Relaxed structures: YSc6InN8

One point defect at a time was put into YSc6InN8: N vacancy (site 1 of 8); N vacancy (site 6 of 8); Sc vacancy (site 4 of 6). The perfect cell has 48 atoms. Its lattice was held, and the atoms relaxed.

YSc6InN8 (R3m), relaxed in r2SCAN+rVV10:
{"group": "R3m", "cell": {"a": 3.23, "c": 62.997}, "sites": [["In", "3a", 0, 0, 0.2513], ["N", "3a", 0, 0, 0.0616], ["N", "3a", 0, 0, 0.1895], ["N", "3a", 0, 0, 0.3132], ["N", "3a", 0, 0, 0.4358], ["N", "3a", 0, 0, 0.563], ["N", "3a", 0, 0, 0.6874], ["N", "3a", 0, 0, 0.8099], ["N", "3a", 0, 0, 0.9397], ["Sc", "3a", 0, 0, 0.0003], ["Sc", "3a", 0, 0, 0.1228], ["Sc", "3a", 0, 0, 0.3745], ["Sc", "3a", 0, 0, 0.626], ["Sc", "3a", 0, 0, 0.7487], ["Sc", "3a", 0, 0, 0.8767], ["Y", "3a", 0, 0, 0.4997]]}

A neutral N vacancy (site 1 of 8) in YSc6InN8 (R3m), 48-atom cell, relaxed in r2SCAN:
47
Lattice="-4.855 -2.803 0 -4.855 2.803 0 -1.6183 -0.9343 -21.0447" pbc="T T T"
N -6.473 0 -19.747
N -3.237 0 -19.747
Sc -6.55 -1.824 -18.378
Sc -3.16 -1.824 -18.378
Sc -4.855 0.846 -18.378
N -8.096 -0.932 -17.189
N -4.855 -0.939 -17.189
N -1.614 -0.932 -17.189
Sc -4.855 -2.803 -15.856
Sc -6.473 0 -15.81
Sc -3.237 0 -15.81
N -6.475 -1.868 -14.593
N -3.234 -1.867 -14.593
N -4.855 0.932 -14.593
Sc -8.094 -0.933 -13.277
Sc -4.855 -0.937 -13.277
Sc -1.616 -0.933 -13.277
N -4.855 -2.803 -12.004
N -6.473 0 -12.002
N -3.237 0 -12.002
Y -6.474 -1.868 -10.555
Y -3.236 -1.868 -10.555
Y -4.855 0.934 -10.555
N -8.092 -0.934 -9.067
N -4.855 -0.934 -9.067
N -1.618 -0.934 -9.067
Sc -4.856 -2.803 -7.815
Sc -6.473 0 -7.815
Sc -3.237 0.001 -7.815
N -6.473 -1.869 -6.523
N -3.237 -1.869 -6.524
N -4.855 0.934 -6.523
In -8.092 -0.931 -5.207
In -4.852 -0.936 -5.207
In -1.621 -0.936 -5.207
N -4.854 -2.803 -3.79
N -6.473 0 -3.79
N -3.236 0 -3.79
Sc -6.473 -1.869 -2.618
Sc -3.237 -1.869 -2.555
Sc -4.855 0.934 -2.618
N -8.092 -0.928 -1.248
N -4.85 -0.937 -1.248
N -1.623 -0.937 -1.248
Sc -6.389 -0.049 -0.025
Sc -0.084 -0.049 -0.025
Sc -3.237 0.097 -0.025

A neutral N vacancy (site 1 of 8) in YSc6InN8 (R3m), 48-atom cell, relaxed in PBEsol:
47
Lattice="-4.8253 -2.7859 0 -4.8253 2.7859 0 -1.6084 -0.9286 -20.8972" pbc="T T T"
N -6.434 0 -19.605
N -3.217 0 -19.605
Sc -6.511 -1.812 -18.247
Sc -3.139 -1.813 -18.247
Sc -4.825 0.839 -18.247
N -8.046 -0.927 -17.068
N -4.826 -0.933 -17.068
N -1.605 -0.927 -17.068
Sc -4.825 -2.786 -15.744
Sc -6.434 0 -15.701
Sc -3.217 0 -15.701
N -6.435 -1.856 -14.493
N -3.215 -1.856 -14.493
N -4.825 0.927 -14.493
Sc -8.044 -0.928 -13.187
Sc -4.825 -0.931 -13.187
Sc -1.606 -0.927 -13.187
N -4.825 -2.786 -11.926
N -6.434 0 -11.924
N -3.217 0 -11.924
Y -6.434 -1.857 -10.486
Y -3.216 -1.857 -10.485
Y -4.825 0.928 -10.486
N -8.042 -0.928 -9.007
N -4.825 -0.929 -9.007
N -1.608 -0.928 -9.007
Sc -4.826 -2.786 -7.764
Sc -6.433 0 -7.764
Sc -3.217 0.001 -7.764
N -6.434 -1.857 -6.488
N -3.217 -1.857 -6.49
N -4.825 0.929 -6.488
In -8.042 -0.925 -5.169
In -4.822 -0.93 -5.169
In -1.611 -0.93 -5.169
N -4.824 -2.785 -3.751
N -6.434 0.001 -3.751
N -3.216 -0.001 -3.751
Sc -6.434 -1.858 -2.594
Sc -4.826 0.928 -2.594
Sc -3.217 -1.858 -2.533
N -8.042 -0.922 -1.231
N -4.82 -0.932 -1.231
N -1.613 -0.931 -1.232
Sc -6.349 -0.049 -0.021
Sc -0.084 -0.049 -0.021
Sc -3.217 0.097 -0.021

A neutral N vacancy (site 1 of 8) in YSc6InN8 (R3m), 48-atom cell, relaxed in r2SCAN+rVV10:
47
Lattice="-4.8449 -2.7972 0 -4.8449 2.7972 0 -1.615 -0.9324 -20.9989" pbc="T T T"
N -6.46 0 -19.705
N -3.23 0 -19.705
Sc -6.534 -1.822 -18.34
Sc -3.156 -1.822 -18.34
Sc -4.845 0.847 -18.34
N -8.079 -0.93 -17.152
N -4.845 -0.938 -17.152
N -1.61 -0.93 -17.152
Sc -4.845 -2.797 -15.821
Sc -6.46 0 -15.778
Sc -3.23 0 -15.778
N -6.462 -1.864 -14.562
N -3.228 -1.864 -14.562
N -4.845 0.93 -14.562
Sc -8.077 -0.931 -13.248
Sc -4.845 -0.935 -13.248
Sc -1.613 -0.931 -13.248
N -4.845 -2.797 -11.978
N -6.46 0 -11.977
N -3.23 0 -11.977
Y -6.46 -1.865 -10.531
Y -3.229 -1.865 -10.531
Y -4.845 0.932 -10.531
N -8.075 -0.932 -9.046
N -4.845 -0.933 -9.046
N -1.615 -0.932 -9.046
Sc -4.846 -2.798 -7.796
Sc -6.459 0 -7.796
Sc -3.23 0.001 -7.796
N -6.46 -1.865 -6.509
N -3.23 -1.865 -6.51
N -4.845 0.932 -6.509
In -8.075 -0.929 -5.195
In -4.842 -0.934 -5.195
In -1.618 -0.934 -5.195
N -4.844 -2.797 -3.783
N -6.46 0 -3.783
N -3.23 0 -3.783
Sc -6.46 -1.865 -2.611
Sc -3.23 -1.865 -2.552
Sc -4.845 0.932 -2.611
N -8.075 -0.926 -1.246
N -4.84 -0.935 -1.246
N -1.62 -0.935 -1.246
Sc -6.378 -0.047 -0.024
Sc -0.081 -0.047 -0.024
Sc -3.23 0.094 -0.024

A neutral N vacancy (site 6 of 8) in YSc6InN8 (R3m), 48-atom cell, relaxed in r2SCAN:
47
Lattice="-4.855 -2.803 0 -4.855 2.803 0 -1.6183 -0.9343 -21.0447" pbc="T T T"
Sc -8.092 -0.935 -20.996
Sc -4.854 -0.935 -20.996
Sc -1.618 -0.933 -20.996
N -4.855 -2.803 -19.745
N -6.473 0 -19.743
N -3.237 0 -19.745
Sc -6.473 -1.868 -18.428
Sc -8.091 0.934 -18.428
Sc -4.855 0.934 -18.427
N -8.092 -0.935 -17.161
N -4.855 -0.934 -17.161
N -1.618 -0.935 -17.161
Sc -4.855 -2.802 -15.865
Sc -6.474 -0.001 -15.864
Sc -3.235 -0.001 -15.865
N -6.473 -1.869 -14.576
N -3.237 -1.869 -14.576
N -4.855 0.934 -14.572
Sc -8.095 -0.936 -13.308
Sc -4.855 -0.931 -13.308
Sc -6.47 1.867 -13.308
N -4.855 -2.803 -11.987
N -6.473 0 -11.987
N -3.237 0 -11.987
Y -6.474 -1.869 -10.607
Y -3.237 -1.869 -10.607
Y -4.855 0.934 -10.549
N -8.099 -0.938 -9.034
N -4.855 -0.926 -9.034
N -6.466 1.865 -9.034
Sc -4.855 -2.69 -7.85
Sc -6.571 -0.056 -7.85
Sc -3.139 -0.056 -7.85
N -6.473 -1.868 -6.554
N -3.237 -1.869 -6.554
In -8.12 -0.951 -5.158
In -4.855 -0.901 -5.158
In -6.445 1.852 -5.158
N -4.855 -2.786 -3.821
N -6.488 -0.008 -3.821
N -3.222 -0.009 -3.821
Sc -6.473 -1.869 -2.537
Sc -3.237 -1.869 -2.537
Sc -4.855 0.934 -2.515
N -8.095 -0.936 -1.283
N -4.855 -0.93 -1.282
N -6.469 1.866 -1.282

A neutral N vacancy (site 6 of 8) in YSc6InN8 (R3m), 48-atom cell, relaxed in PBEsol:
47
Lattice="-4.8253 -2.7859 0 -4.8253 2.7859 0 -1.6084 -0.9286 -20.8972" pbc="T T T"
Sc -8.043 -0.929 -20.845
Sc -4.824 -0.929 -20.845
Sc -1.608 -0.928 -20.845
N -4.825 -2.786 -19.603
N -6.434 0 -19.6
N -3.217 0 -19.603
Sc -6.433 -1.856 -18.298
Sc -8.041 0.928 -18.298
Sc -4.825 0.929 -18.298
N -8.043 -0.929 -17.039
N -4.825 -0.928 -17.039
N -1.608 -0.929 -17.039
Sc -4.825 -2.785 -15.755
Sc -6.435 -0.001 -15.755
Sc -3.216 0 -15.755
N -6.434 -1.857 -14.475
N -3.217 -1.857 -14.475
N -4.826 0.928 -14.472
Sc -8.045 -0.93 -13.218
Sc -4.825 -0.926 -13.218
Sc -6.431 1.856 -13.218
N -4.825 -2.786 -11.91
N -6.434 0 -11.909
N -3.217 0 -11.91
Y -6.434 -1.858 -10.535
Y -3.217 -1.857 -10.535
Y -4.826 0.928 -10.481
N -8.05 -0.933 -8.975
N -4.825 -0.921 -8.975
N -6.427 1.853 -8.975
Sc -4.826 -2.677 -7.797
Sc -6.528 -0.054 -7.797
Sc -3.123 -0.054 -7.797
N -6.434 -1.857 -6.521
N -3.217 -1.858 -6.521
In -8.074 -0.947 -5.123
In -4.825 -0.891 -5.123
In -6.401 1.839 -5.123
N -4.825 -2.768 -3.782
N -6.449 -0.009 -3.783
N -3.201 -0.009 -3.782
Sc -6.434 -1.857 -2.514
Sc -3.217 -1.857 -2.514
Sc -4.825 0.929 -2.491
N -8.046 -0.931 -1.268
N -4.825 -0.924 -1.267
N -6.43 1.855 -1.267

A neutral N vacancy (site 6 of 8) in YSc6InN8 (R3m), 48-atom cell, relaxed in r2SCAN+rVV10:
47
Lattice="-4.8449 -2.7972 0 -4.8449 2.7972 0 -1.615 -0.9324 -20.9989" pbc="T T T"
Sc -8.075 -0.933 -20.952
Sc -4.844 -0.933 -20.952
Sc -1.615 -0.932 -20.952
N -4.845 -2.797 -19.703
N -6.46 0 -19.701
N -3.23 0 -19.703
Sc -6.46 -1.864 -18.389
Sc -3.229 -1.865 -18.389
Sc -4.845 0.932 -18.388
N -8.075 -0.933 -17.124
N -4.845 -0.932 -17.124
N -1.615 -0.933 -17.124
Sc -4.845 -2.796 -15.83
Sc -6.461 -0.001 -15.83
Sc -3.229 0 -15.83
N -6.46 -1.865 -14.544
N -3.23 -1.865 -14.544
N -4.845 0.932 -14.541
Sc -8.078 -0.934 -13.278
Sc -4.845 -0.929 -13.278
Sc -6.457 1.863 -13.278
N -4.845 -2.797 -11.962
N -6.46 0 -11.962
N -3.23 0 -11.962
Y -6.46 -1.865 -10.58
Y -3.23 -1.865 -10.58
Y -4.845 0.932 -10.526
N -8.082 -0.937 -9.012
N -4.845 -0.924 -9.012
N -6.453 1.861 -9.012
Sc -4.845 -2.689 -7.829
Sc -6.553 -0.054 -7.83
Sc -3.136 -0.054 -7.829
N -6.46 -1.865 -6.537
N -3.23 -1.865 -6.537
In -8.104 -0.949 -5.148
In -4.845 -0.898 -5.148
In -6.43 1.848 -5.148
N -4.845 -2.78 -3.814
N -6.474 -0.008 -3.814
N -3.215 -0.008 -3.814
Sc -6.46 -1.865 -2.533
Sc -3.23 -1.865 -2.533
Sc -4.845 0.932 -2.512
N -8.078 -0.934 -1.281
N -4.845 -0.928 -1.281
N -6.456 1.863 -1.281

A neutral Sc vacancy (site 4 of 6) in YSc6InN8 (R3m), 48-atom cell, spin-polarized, relaxed in r2SCAN:
47
Lattice="-4.855 -2.803 0 -4.855 2.803 0 -1.6183 -0.9343 -21.0447" pbc="T T T"
Sc -8.092 -0.934 -20.998
Sc -4.855 -0.935 -21.008
Sc -1.619 -0.934 -21.008
N -9.708 -0.001 -19.748
N -6.475 -0.001 -19.748
N -3.237 0.002 -19.748
Sc -6.459 -1.878 -18.411
Sc -3.237 -1.851 -18.411
Sc -4.871 0.925 -18.411
N -8.092 -0.935 -17.155
N -4.855 -0.935 -17.209
N -1.619 -0.935 -17.209
Sc -9.668 -0.024 -15.802
Sc -6.516 -0.025 -15.802
Sc -3.237 0.048 -15.802
N -6.349 -1.941 -14.663
N -3.237 -1.725 -14.663
N -4.98 0.862 -14.663
Sc -4.856 -0.935 -13.318
Sc -1.619 -0.935 -13.318
N -4.975 -2.733 -11.931
N -3.236 -0.139 -11.931
N -6.353 0.069 -11.93
Y -6.5 -1.853 -10.593
Y -8.091 0.903 -10.593
Y -4.827 0.95 -10.594
N -8.091 -0.934 -9.084
N -4.854 -0.934 -9.066
N -1.618 -0.934 -9.066
Sc -4.871 -2.793 -7.806
Sc -6.456 0.01 -7.806
Sc -3.236 -0.019 -7.806
N -6.474 -1.867 -6.54
N -8.091 0.933 -6.54
N -4.853 0.935 -6.54
In -8.091 -0.934 -5.182
In -4.855 -0.934 -5.176
In -1.618 -0.934 -5.176
N -4.855 -2.803 -3.806
N -6.473 0 -3.806
N -3.237 0 -3.806
Sc -6.474 -1.868 -2.554
Sc -8.091 0.934 -2.554
Sc -4.855 0.934 -2.554
N -8.093 -0.935 -1.27
N -4.854 -0.935 -1.27
N -1.618 -0.933 -1.27

A neutral Sc vacancy (site 4 of 6) in YSc6InN8 (R3m), 48-atom cell, spin-polarized, relaxed in PBEsol:
47
Lattice="-4.8253 -2.7859 0 -4.8253 2.7859 0 -1.6084 -0.9286 -20.8972" pbc="T T T"
Sc -4.825 -0.929 -20.857
Sc -1.609 -0.929 -20.857
Sc -8.042 -0.929 -20.847
N -9.649 -0.001 -19.603
N -6.436 -0.001 -19.603
N -3.217 0.002 -19.603
Sc -6.419 -1.866 -18.28
Sc -3.217 -1.84 -18.28
Sc -4.84 0.92 -18.28
N -4.826 -0.929 -17.087
N -1.609 -0.929 -17.087
N -8.043 -0.929 -17.035
Sc -9.609 -0.024 -15.69
Sc -6.476 -0.024 -15.69
Sc -3.217 0.048 -15.69
N -6.309 -1.93 -14.566
N -3.217 -1.713 -14.566
N -4.951 0.856 -14.566
Sc -4.826 -0.929 -13.214
Sc -1.609 -0.929 -13.214
N -4.952 -2.712 -11.857
N -3.216 -0.146 -11.857
N -6.307 0.073 -11.856
Y -6.465 -1.838 -10.535
Y -8.042 0.892 -10.535
Y -4.793 0.947 -10.535
N -8.041 -0.928 -9.011
N -4.825 -0.928 -9.005
N -1.608 -0.928 -9.005
Sc -4.84 -2.777 -7.763
Sc -6.418 0.009 -7.763
Sc -3.216 -0.018 -7.763
N -6.435 -1.856 -6.502
N -8.042 0.927 -6.502
N -4.823 0.93 -6.502
In -8.042 -0.929 -5.147
In -4.825 -0.929 -5.143
In -1.608 -0.928 -5.143
N -4.825 -2.786 -3.763
N -6.433 0 -3.762
N -3.217 0 -3.763
Sc -6.434 -1.857 -2.532
Sc -8.042 0.928 -2.532
Sc -4.826 0.928 -2.532
N -8.044 -0.929 -1.252
N -4.824 -0.929 -1.252
N -1.608 -0.927 -1.252

A neutral Sc vacancy (site 4 of 6) in YSc6InN8 (R3m), 48-atom cell, spin-polarized, relaxed in r2SCAN+rVV10:
47
Lattice="-4.8449 -2.7972 0 -4.8449 2.7972 0 -1.615 -0.9324 -20.9989" pbc="T T T"
Sc -8.075 -0.932 -20.953
Sc -4.845 -0.933 -20.963
Sc -1.615 -0.932 -20.963
N -9.688 -0.001 -19.704
N -6.462 -0.001 -19.704
N -3.23 0.002 -19.704
Sc -6.446 -1.873 -18.371
Sc -3.23 -1.848 -18.371
Sc -4.86 0.924 -18.371
N -4.845 -0.933 -17.169
N -1.615 -0.933 -17.169
N -8.075 -0.933 -17.119
Sc -9.648 -0.024 -15.768
Sc -6.503 -0.025 -15.768
Sc -3.23 0.048 -15.768
N -6.338 -1.935 -14.63
N -3.23 -1.724 -14.63
N -4.967 0.862 -14.63
Sc -4.846 -0.933 -13.29
Sc -1.615 -0.933 -13.29
N -4.961 -2.729 -11.908
N -3.229 -0.135 -11.908
N -6.343 0.067 -11.907
Y -6.486 -1.849 -10.57
Y -8.074 0.902 -10.57
Y -4.817 0.948 -10.57
N -8.074 -0.932 -9.063
N -4.844 -0.932 -9.047
N -1.614 -0.932 -9.047
Sc -4.861 -2.787 -7.788
Sc -6.443 0.01 -7.788
Sc -3.229 -0.019 -7.788
N -6.461 -1.863 -6.526
N -8.074 0.931 -6.526
N -4.843 0.934 -6.526
In -8.075 -0.932 -5.17
In -4.845 -0.932 -5.165
In -1.615 -0.932 -5.165
N -4.845 -2.797 -3.797
N -6.46 0 -3.797
N -3.23 0 -3.797
Sc -6.46 -1.864 -2.55
Sc -8.074 0.932 -2.55
Sc -4.845 0.932 -2.55
N -8.076 -0.933 -1.267
N -4.844 -0.933 -1.267
N -1.615 -0.931 -1.267
